WMoCuPt (Pmmm)

This crystal was modelled from WMoRuPt (Pmmm) by replacing Ru by Cu.

Structure relaxed by r2SCAN in the program VASP. Relaxed separately: PBEsol (VASP) and the machine-learned potential PET-OMAD-S.

Computing times, on virtual CPUs of a shared Intel Xeon server
Method | k-points | One run
r2SCAN (VASP) | 10×10×10 | not given
PBEsol (VASP) | 10×10×10 | not given
PET-OMAD-S | n/a | under 1 s on 1 CPU
PBEsol+DMFT (w2dynamics) | 14×12×12 | 8.9 min on 8 CPUs
One run is the wall time to compute the 4-atom cell from scratch, at fixed geometry with those k-points, plus any analysis of its bands, orbitals and charges, which differs between methods. DMFT's k-points and times are for primitive cells, which can have fewer atoms, and one run covers its bands and all the iterations of its loop.

The thermal expansion is from quasi-harmonic theory to first order, for the perfect crystal. Against 85 measured crystals, PBEsol's mean coefficient was typically 8% off in insulators and 12% in metals, mostly too low, and one time in ten a quarter off or more. The phonons were computed in supercells, with k-meshes of their own and a smearing of 0.3 eV. The heat capacity is that of harmonic phonons and any free electrons at the static lattice, with the work of expansion. Against 97 measured crystals, PBEsol's heat capacity was typically 1.5% off, and one time in ten 5% or more.

The crystal is orthorhombic (Pmmm). Its primitive cell in extended XYZ format, in Å:
4
Lattice="3.8267 0 0 0 3.6676 0 0 0 4.1466" pbc="T T T"
Mo 1.913 1.834 0
Cu 1.913 0 2.073
W 0 0 0
Pt 0 1.834 2.073

Property | r2SCAN | PBEsol | PET-OMAD-S
Formation energy (eV/atom) | 0.053 | 0.029 | −0.001
Volume per atom (Å³) | 14.55 | 14.30 | 14.26
Mean linear thermal expansion coefficient at 300 K (10⁻⁶/K) | n/a | 8.11 | n/a
Heat capacity at constant pressure at 300 K (J/(K·mol of atoms)) | n/a | 24.7 | n/a

It has no band gap in r2SCAN, and the states at the Fermi level are mainly Mo d, W d and Pt d. Dynamical mean-field theory (PBEsol+DMFT in w2dynamics; U = 3.2 eV and J = 0.53 eV on Mo d) describes the paramagnet at 600 K. Such results depend on U and J. The paramagnet is a Fermi liquid. It has a mass enhancement of 1.1 and no large unscreened d moment.

At 0 K, PBEsol finds no imaginary vibration at the zone centre. In r2SCAN it is unstable against its elements.